Relaxed structures: Au5AgGa2

One point defect at a time was put into Au5AgGa2: Ga vacancy; Au vacancy (6-fold site). The perfect cell has 32 atoms. Its lattice was held, and the atoms relaxed.

Au5AgGa2 (I4/mcm), relaxed in r2SCAN:
{"group": "I4/mcm", "cell": {"a": 7.075, "c": 11.032}, "sites": [["Ag", "4a", 0, 0, 0.25], ["Au", "4c", 0, 0, 0], ["Au", "16l", 0.1479, 0.352, 0.1577], ["Ga", "8h", 0.1508, 0.3492, 0.5]]}

Au5AgGa2 (I4/mcm), relaxed in PBEsol:
{"group": "I4/mcm", "cell": {"a": 7.027, "c": 10.88}, "sites": [["Ag", "4a", 0, 0, 0.25], ["Au", "4c", 0, 0, 0], ["Au", "16l", 0.1481, 0.3519, 0.158], ["Ga", "8h", 0.1504, 0.3496, 0.5]]}

A neutral Ga vacancy in Au5AgGa2 (I4/mcm), 32-atom cell, relaxed in r2SCAN:
{"group": "Amm2", "cell": {"a": 11.032, "b": 10.005, "c": 10.005}, "sites": [["Ag", "8f", 0.259, 0.2478, 0.2462], ["Au", "4c", 0.156, 0, 0.8515], ["Au", "4c", 0.1677, 0, 0.1512], ["Au", "4c", 0.3275, 0, 0.6333], ["Au", "4c", 0.3672, 0, 0.3445], ["Au", "4d", 0, 0.2407, 0.7654], ["Au", "4e", 0.5, 0.1508, 0.7764], ["Au", "8f", 0.1556, 0.1486, 0.4912], ["Au", "8f", 0.3419, 0.1477, 0.9959], ["Ga", "2a", 0, 0, 0.3392], ["Ga", "2a", 0, 0, 0.6458], ["Ga", "2b", 0.5, 0, 0.1297], ["Ga", "4d", 0, 0.1478, 0.019], ["Ga", "4e", 0.5, 0.1622, 0.5099]]}

A neutral Ga vacancy in Au5AgGa2 (I4/mcm), 32-atom cell, relaxed in PBEsol:
{"group": "Amm2", "cell": {"a": 10.88, "b": 9.937, "c": 9.937}, "sites": [["Ag", "8f", 0.259, 0.248, 0.2459], ["Au", "4c", 0.1542, 0, 0.8502], ["Au", "4c", 0.1661, 0, 0.1528], ["Au", "4c", 0.3283, 0, 0.6354], ["Au", "4c", 0.3647, 0, 0.3467], ["Au", "4d", 0, 0.2432, 0.7612], ["Au", "4e", 0.5, 0.1515, 0.779], ["Au", "8f", 0.1571, 0.1492, 0.4908], ["Au", "8f", 0.3399, 0.1461, 0.9965], ["Ga", "2a", 0, 0, 0.3426], ["Ga", "2a", 0, 0, 0.6435], ["Ga", "2b", 0.5, 0, 0.1327], ["Ga", "4d", 0, 0.1478, 0.0149], ["Ga", "4e", 0.5, 0.1628, 0.5091]]}

A neutral Au vacancy (6-fold site) in Au5AgGa2 (I4/mcm), 32-atom cell, relaxed in r2SCAN:
{"group": "P4/m", "cell": {"a": 7.075, "c": 11.032}, "sites": [["Ag", "2g", 0, 0, 0.2378], ["Ag", "2h", 0.5, 0.5, 0.2501], ["Au", "1b", 0, 0, 0.5], ["Au", "1c", 0.5, 0.5, 0], ["Au", "1d", 0.5, 0.5, 0.5], ["Au", "8l", 0.1457, 0.6481, 0.3393], ["Au", "8l", 0.1465, 0.3468, 0.1517], ["Ga", "4j", 0.1436, 0.6647, 0], ["Ga", "4k", 0.1515, 0.3491, 0.5]]}

A neutral Au vacancy (6-fold site) in Au5AgGa2 (I4/mcm), 32-atom cell, relaxed in PBEsol:
{"group": "P4/m", "cell": {"a": 7.027, "c": 10.88}, "sites": [["Ag", "2g", 0, 0, 0.2355], ["Ag", "2h", 0.5, 0.5, 0.2506], ["Au", "1b", 0, 0, 0.5], ["Au", "1c", 0.5, 0.5, 0], ["Au", "1d", 0.5, 0.5, 0.5], ["Au", "8l", 0.1457, 0.6502, 0.3393], ["Au", "8l", 0.1481, 0.3502, 0.1529], ["Ga", "4j", 0.1419, 0.6672, 0], ["Ga", "4k", 0.1509, 0.3507, 0.5]]}
